Relaxed structures: Mg3Au

In Mg3Au, one Au atom in 18 was replaced by Ni or Ag. All runs used one cell of 72 atoms, in which the atoms and the lattice relaxed.

Mg3Au (P31m), relaxed in PBEsol:
{"group": "P31m", "cell": {"a": 8.048, "c": 8.456}, "sites": [["Au", "3c", 0, 0.3282, 0.9292], ["Au", "3c", 0, 0.672, 0.4297], ["Mg", "1a", 0, 0, 0.4984], ["Mg", "1a", 0, 0, 0.9979], ["Mg", "2b", "1/3", "2/3", 0.3831], ["Mg", "2b", "1/3", "2/3", 0.8844], ["Mg", "3c", 0, 0.2815, 0.2577], ["Mg", "3c", 0, 0.3744, 0.6007], ["Mg", "3c", 0, 0.6251, 0.1012], ["Mg", "3c", 0, 0.7174, 0.758]]}

Mg3Au (P31m), relaxed in HSE06:
{"group": "P31m", "cell": {"a": 8.093, "c": 8.512}, "sites": [["Au", "3c", 0, 0.3286, 0.9288], ["Au", "3c", 0, 0.6718, 0.4295], ["Mg", "1a", 0, 0, 0.496], ["Mg", "1a", 0, 0, 0.9947], ["Mg", "2b", "1/3", "2/3", 0.3855], ["Mg", "2b", "1/3", "2/3", 0.887], ["Mg", "3c", 0, 0.2833, 0.2573], ["Mg", "3c", 0, 0.3729, 0.6005], ["Mg", "3c", 0, 0.6264, 0.1012], ["Mg", "3c", 0, 0.715, 0.7577]]}

Mg3Au (P31m), relaxed in HISS:
{"group": "P31m", "cell": {"a": 8.094, "c": 8.516}, "sites": [["Au", "3c", 0, 0.3288, 0.9288], ["Au", "3c", 0, 0.6717, 0.4294], ["Mg", "1a", 0, 0, 0.4953], ["Mg", "1a", 0, 0, 0.994], ["Mg", "2b", "1/3", "2/3", 0.386], ["Mg", "2b", "1/3", "2/3", 0.8876], ["Mg", "3c", 0, 0.2839, 0.2573], ["Mg", "3c", 0, 0.3723, 0.6004], ["Mg", "3c", 0, 0.627, 0.1011], ["Mg", "3c", 0, 0.7144, 0.7577]]}

Ni substituting for Au in Mg3Au (P31m), 1 in 18, relaxed in PBEsol:
72
Lattice="8.0347 0 8.444 -4.0158 6.957 8.4425 -4.0158 -6.957 8.4425" pbc="T T T"
Mg 0.001 0 0.022
Mg 0.073 0 4.251
Au -1.316 -2.27 4.812
Ni 2.615 0 4.817
Au -1.316 2.27 4.812
Mg 1.164 -1.895 6.247
Mg 1.164 1.895 6.247
Mg -2.886 -5.001 6.27
Mg -2.24 0 6.276
Mg 5.771 0 6.259
Mg -2.886 5.001 6.27
Mg 3.043 0 7.5
Mg -1.464 -2.625 7.586
Mg -1.464 2.625 7.586
Mg 0.013 0 8.465
Au -2.694 -4.676 9.041
Au 1.305 -2.295 9.042
Au -2.633 0 9.037
Au 5.393 0 9.046
Au 1.305 2.295 9.042
Au -2.694 4.676 9.041
Mg -4.013 -2.32 9.41
Mg 4.01 -2.323 9.416
Mg -4.013 2.32 9.41
Mg 4.01 2.323 9.416
Mg -0.002 -4.653 9.467
Mg -0.002 4.653 9.467
Mg -1.145 -1.971 10.488
Mg 2.296 0 10.463
Mg -1.145 1.971 10.488
Mg -2.496 -4.379 11.826
Mg 1.5 -2.611 11.811
Mg -3.016 0 11.807
Mg 5.046 0 11.827
Mg 1.5 2.611 11.811
Mg -2.496 4.379 11.826
Mg 0.004 0 12.68
Au 2.692 -4.665 13.266
Au -1.308 -2.288 13.256
Au -5.392 0 13.265
Au 2.634 0 13.25
Au -1.308 2.288 13.256
Au 2.692 4.665 13.266
Mg -0.045 -4.72 13.621
Mg -0.045 4.72 13.621
Mg -4.01 -2.334 13.651
Mg 4.021 -2.314 13.663
Mg -4.01 2.334 13.651
Mg 4.021 2.314 13.663
Mg 1.13 -2.003 14.701
Mg -2.281 0 14.7
Mg 1.13 2.003 14.701
Mg 2.511 -4.362 16.039
Mg -1.531 -2.608 16.026
Mg 3.007 0 16.019
Mg -1.531 2.608 16.026
Mg 2.511 4.362 16.039
Mg -5.03 0 16.06
Mg 0.006 0 16.865
Au 1.32 -2.283 17.48
Au -2.624 0 17.478
Au 1.32 2.283 17.48
Mg 2.89 -4.993 18.935
Mg -1.13 -1.943 18.934
Mg 2.26 0 18.928
Mg -1.13 1.943 18.934
Mg 2.89 4.993 18.935
Mg -5.772 0 19.007
Mg 1.507 -2.61 20.257
Mg -3.077 0 20.274
Mg 1.507 2.61 20.257
Mg -0.006 0 21.126

Ni substituting for Au in Mg3Au (P31m), 1 in 18, relaxed in HSE06:
72
Lattice="8.0792 0 8.4996 -4.039 6.9963 8.499 -4.039 -6.9963 8.499" pbc="T T T"
Mg 0.002 0 0.049
Mg 0.082 0 4.302
Au -1.324 -2.284 4.844
Au -1.324 2.284 4.844
Ni 2.633 0 4.855
Mg -2.897 -5.019 6.314
Mg 1.178 -1.922 6.293
Mg -2.266 0 6.32
Mg 5.792 0 6.304
Mg 1.178 1.922 6.293
Mg -2.897 5.019 6.314
Mg 3.051 0 7.548
Mg -1.467 -2.631 7.636
Mg -1.467 2.631 7.636
Mg 0.014 0 8.542
Au -2.71 -4.699 9.103
Au 1.313 -2.312 9.107
Au -2.65 0 9.099
Au 5.421 0 9.109
Au 1.313 2.312 9.107
Au -2.71 4.699 9.103
Mg -0.004 -4.68 9.51
Mg -4.036 -2.333 9.451
Mg 4.031 -2.335 9.458
Mg -4.036 2.333 9.451
Mg 4.031 2.335 9.458
Mg -0.004 4.68 9.51
Mg 2.324 0 10.536
Mg -1.159 -1.994 10.56
Mg -1.159 1.994 10.56
Mg -2.522 -4.405 11.902
Mg 1.501 -2.617 11.891
Mg -3.024 0 11.886
Mg 5.086 0 11.906
Mg 1.501 2.617 11.891
Mg -2.522 4.405 11.902
Mg 0.003 0 12.791
Au -1.318 -2.304 13.347
Au 2.652 0 13.34
Au -1.318 2.304 13.347
Au 2.703 -4.69 13.356
Au -5.421 0 13.356
Au 2.703 4.69 13.356
Mg -0.051 -4.752 13.69
Mg -4.035 -2.347 13.726
Mg 4.044 -2.328 13.732
Mg -4.035 2.347 13.726
Mg 4.044 2.328 13.732
Mg -0.051 4.752 13.69
Mg 1.143 -2.03 14.803
Mg -2.312 0 14.802
Mg 1.143 2.03 14.803
Mg 2.528 -4.397 16.146
Mg -1.537 -2.613 16.133
Mg 3.012 0 16.124
Mg -1.537 2.613 16.133
Mg 2.528 4.397 16.146
Mg -5.071 0 16.169
Mg 0.005 0 16.999
Au 1.328 -2.3 17.599
Au -2.643 0 17.597
Au 1.328 2.3 17.599
Mg 2.895 -5.006 19.064
Mg -1.145 -1.969 19.062
Mg -5.788 0 19.144
Mg 2.286 0 19.055
Mg -1.145 1.969 19.062
Mg 2.895 5.006 19.064
Mg 1.511 -2.614 20.392
Mg -3.079 0 20.409
Mg 1.511 2.614 20.392
Mg -0.007 0 21.285

Ni substituting for Au in Mg3Au (P31m), 1 in 18, relaxed in HISS:
72
Lattice="8.0805 0 8.5036 -4.0398 6.9973 8.5031 -4.0398 -6.9973 8.5031" pbc="T T T"
Mg 0.003 0 0.055
Mg 0.086 0 4.31
Au -1.324 -2.285 4.847
Au -1.324 2.285 4.847
Ni 2.635 0 4.859
Mg -2.896 -5.016 6.317
Mg 1.18 -1.929 6.296
Mg -2.271 0 6.322
Mg 5.789 0 6.307
Mg 1.18 1.929 6.296
Mg -2.896 5.016 6.317
Mg -1.466 -2.627 7.64
Mg 3.047 0 7.552
Mg -1.466 2.627 7.64
Mg 0.015 0 8.548
Au -2.71 -4.698 9.107
Au 1.314 -2.313 9.111
Au -2.651 0 9.103
Au 5.422 0 9.113
Au 1.314 2.313 9.111
Au -2.71 4.698 9.107
Mg -0.004 -4.68 9.512
Mg -4.037 -2.333 9.451
Mg 4.031 -2.335 9.459
Mg -4.037 2.333 9.451
Mg 4.031 2.335 9.459
Mg -0.004 4.68 9.512
Mg 2.328 0 10.542
Mg -1.16 -1.997 10.565
Mg -1.16 1.997 10.565
Mg -2.528 -4.405 11.907
Mg 1.499 -2.614 11.898
Mg -3.021 0 11.893
Mg 5.092 0 11.912
Mg 1.499 2.614 11.898
Mg -2.528 4.405 11.907
Mg 0.003 0 12.804
Au 2.653 0 13.347
Au 2.702 -4.69 13.363
Au -1.319 -2.306 13.354
Au -5.422 0 13.362
Au -1.319 2.306 13.354
Au 2.702 4.69 13.363
Mg -0.053 -4.756 13.689
Mg -4.037 -2.347 13.73
Mg 4.045 -2.328 13.735
Mg -4.037 2.347 13.73
Mg 4.045 2.328 13.735
Mg -0.053 4.756 13.689
Mg 1.146 -2.037 14.81
Mg -2.318 0 14.809
Mg 1.146 2.037 14.81
Mg -1.535 -2.61 16.143
Mg 3.008 0 16.133
Mg -1.535 2.61 16.143
Mg 2.529 -4.403 16.155
Mg -5.077 0 16.179
Mg 2.529 4.403 16.155
Mg 0.005 0 17.012
Au 1.328 -2.302 17.607
Au -2.645 0 17.606
Au 1.328 2.302 17.607
Mg 2.892 -5.002 19.073
Mg -1.147 -1.974 19.071
Mg 2.291 0 19.062
Mg -1.147 1.974 19.071
Mg 2.892 5.002 19.073
Mg -5.782 0 19.156
Mg 1.51 -2.61 20.403
Mg -3.071 0 20.419
Mg 1.51 2.61 20.403
Mg -0.007 0 21.3

Ag substituting for Au in Mg3Au (P31m), 1 in 18, relaxed in PBEsol:
72
Lattice="8.0501 0 8.4609 -4.0266 6.9744 8.4624 -4.0266 -6.9744 8.4624" pbc="T T T"
Mg -0.01 0 4.246
Au -1.323 -2.29 4.827
Ag 2.65 0 4.825
Au -1.323 2.29 4.827
Mg -2.892 -5.011 6.277
Mg 1.127 -1.986 6.29
Mg -2.268 0 6.281
Mg 5.776 0 6.278
Mg 1.127 1.986 6.29
Mg -2.892 5.011 6.277
Mg -1.517 -2.613 7.608
Mg 3.012 0 7.623
Mg -1.517 2.613 7.608
Mg 0.005 0 8.467
Mg 8.045 0 8.463
Au -2.712 -4.684 9.053
Au 1.32 -2.294 9.068
Au -2.638 0 9.059
Au 5.409 0 9.064
Au 1.32 2.294 9.068
Au -2.712 4.684 9.053
Mg -0.006 -4.652 9.445
Mg -4.026 -2.323 9.446
Mg 4.026 -2.325 9.438
Mg -4.026 2.323 9.446
Mg 4.026 2.325 9.438
Mg -0.006 4.652 9.445
Mg -1.133 -1.962 10.509
Mg 2.269 0 10.514
Mg -1.133 1.962 10.509
Mg -2.524 -4.353 11.835
Mg 1.51 -2.608 11.845
Mg -3.016 0 11.839
Mg 5.032 0 11.84
Mg 1.51 2.608 11.845
Mg -2.524 4.353 11.835
Mg -0.001 0 12.706
Au 2.71 -4.686 13.285
Au -1.324 -2.282 13.288
Au -5.413 0 13.286
Au 2.64 0 13.288
Au -1.324 2.282 13.288
Au 2.71 4.686 13.285
Mg 0.009 -4.629 13.694
Mg -4.03 -2.32 13.679
Mg 4.024 -2.324 13.683
Mg -4.03 2.32 13.679
Mg 4.024 2.324 13.683
Mg 0.009 4.629 13.694
Mg 1.131 -1.951 14.748
Mg -2.265 0 14.741
Mg 1.131 1.951 14.748
Mg 2.518 -4.355 16.065
Mg -1.511 -2.608 16.071
Mg -5.033 0 16.061
Mg 3.02 0 16.071
Mg -1.511 2.608 16.071
Mg 2.518 4.355 16.065
Mg -0.001 0 16.949
Au 1.32 -2.289 17.523
Au -2.643 0 17.517
Au 1.32 2.289 17.523
Mg 2.887 -5.007 18.97
Mg -1.139 -1.976 18.97
Mg -5.794 0 18.953
Mg 2.272 0 18.972
Mg -1.139 1.976 18.97
Mg 2.887 5.007 18.97
Mg 1.505 -2.613 20.3
Mg -3.001 0 20.29
Mg 1.505 2.613 20.3
Mg -0.002 0 21.168

Ag substituting for Au in Mg3Au (P31m), 1 in 18, relaxed in HSE06:
72
Lattice="8.0966 0 8.5175 -4.0506 7.0147 8.5197 -4.0506 -7.0147 8.5197" pbc="T T T"
Mg -0.006 0 0.026
Mg -0.016 0 4.293
Au -1.331 -2.306 4.862
Ag 2.669 0 4.86
Au -1.331 2.306 4.862
Mg -2.902 -5.027 6.322
Mg 1.138 -2.017 6.337
Mg -2.297 0 6.326
Mg 5.795 0 6.324
Mg 1.138 2.017 6.337
Mg -2.902 5.027 6.322
Mg -1.525 -2.62 7.659
Mg 3.017 0 7.681
Mg -1.525 2.62 7.659
Mg 0.005 0 8.547
Au -2.728 -4.708 9.117
Au 1.329 -2.31 9.134
Au -2.656 0 9.122
Au 5.437 0 9.128
Au 1.329 2.31 9.134
Au -2.728 4.708 9.117
Mg -0.007 -4.679 9.487
Mg -4.05 -2.336 9.491
Mg 4.049 -2.338 9.48
Mg -4.05 2.336 9.491
Mg 4.049 2.338 9.48
Mg -0.007 4.679 9.487
Mg -1.148 -1.988 10.583
Mg 2.298 0 10.589
Mg -1.148 1.988 10.583
Mg -2.552 -4.382 11.914
Mg 1.515 -2.611 11.927
Mg -3.022 0 11.921
Mg 5.07 0 11.921
Mg 1.515 2.611 11.927
Mg -2.552 4.382 11.914
Mg -0.002 0 12.813
Au 2.725 -4.712 13.376
Au -1.335 -2.295 13.381
Au -5.445 0 13.378
Au 2.656 0 13.38
Au -1.335 2.295 13.381
Au 2.725 4.712 13.376
Mg 0.012 -4.648 13.765
Mg -4.056 -2.331 13.753
Mg 4.048 -2.338 13.753
Mg -4.056 2.331 13.753
Mg 4.048 2.338 13.753
Mg 0.012 4.648 13.765
Mg -2.293 0 14.845
Mg 1.145 -1.97 14.851
Mg 1.145 1.97 14.851
Mg 2.537 -4.387 16.172
Mg -1.514 -2.614 16.18
Mg -5.072 0 16.167
Mg 3.029 0 16.18
Mg -1.514 2.614 16.18
Mg 2.537 4.387 16.172
Mg -0.001 0 17.093
Au 1.328 -2.305 17.644
Au -2.662 0 17.637
Au 1.328 2.305 17.644
Mg 2.891 -5.02 19.099
Mg -1.154 -2.006 19.101
Mg -5.811 0 19.077
Mg 2.303 0 19.103
Mg -1.154 2.006 19.101
Mg 2.891 5.02 19.099
Mg 1.508 -2.618 20.438
Mg -3 0 20.425
Mg 1.508 2.618 20.438
Mg -0.001 0 21.331

Ag substituting for Au in Mg3Au (P31m), 1 in 18, relaxed in HISS:
72
Lattice="8.0992 0 8.5218 -4.0518 7.0167 8.5239 -4.0518 -7.0167 8.5239" pbc="T T T"
Mg -0.006 0 0.031
Mg -0.019 0 4.3
Au -1.332 -2.309 4.865
Ag 2.671 0 4.862
Au -1.332 2.309 4.865
Mg -2.901 -5.024 6.325
Mg 1.14 -2.025 6.341
Mg -2.304 0 6.328
Mg 5.793 0 6.327
Mg 1.14 2.025 6.341
Mg -2.901 5.024 6.325
Mg -1.525 -2.616 7.665
Mg 3.013 0 7.688
Mg -1.525 2.616 7.665
Mg 0.005 0 8.555
Au -2.729 -4.708 9.121
Au 1.331 -2.312 9.139
Au -2.657 0 9.127
Au 5.438 0 9.133
Au 1.331 2.312 9.139
Au -2.729 4.708 9.121
Mg -0.007 -4.68 9.487
Mg -4.052 -2.337 9.493
Mg 4.051 -2.338 9.48
Mg -4.052 2.337 9.493
Mg 4.051 2.338 9.48
Mg -0.007 4.68 9.487
Mg -1.15 -1.991 10.587
Mg 2.303 0 10.595
Mg -1.15 1.991 10.587
Mg -2.556 -4.385 11.921
Mg 1.514 -2.607 11.934
Mg -3.018 0 11.928
Mg 5.075 0 11.927
Mg 1.514 2.607 11.934
Mg -2.556 4.385 11.921
Mg -0.002 0 12.825
Au 2.726 -4.713 13.383
Au -1.336 -2.297 13.388
Au -5.445 0 13.385
Au 2.658 0 13.387
Au -1.336 2.297 13.388
Au 2.726 4.713 13.383
Mg 0.013 -4.647 13.769
Mg -4.057 -2.33 13.755
Mg 4.049 -2.339 13.755
Mg -4.057 2.33 13.755
Mg 4.049 2.339 13.755
Mg 0.013 4.647 13.769
Mg 1.148 -1.974 14.859
Mg -2.298 0 14.852
Mg 1.148 1.974 14.859
Mg 2.54 -4.391 16.181
Mg -1.51 -2.61 16.19
Mg -5.078 0 16.176
Mg 3.025 0 16.19
Mg -1.51 2.61 16.19
Mg 2.54 4.391 16.181
Mg -0.001 0 17.109
Au -2.664 0 17.646
Au 1.329 -2.307 17.652
Au 1.329 2.307 17.652
Mg 2.889 -5.017 19.108
Mg -1.157 -2.013 19.11
Mg -5.808 0 19.084
Mg 2.309 0 19.112
Mg -1.157 2.013 19.11
Mg 2.889 5.017 19.108
Mg 1.507 -2.614 20.45
Mg -2.993 0 20.436
Mg 1.507 2.614 20.45
Mg 0 0 21.346
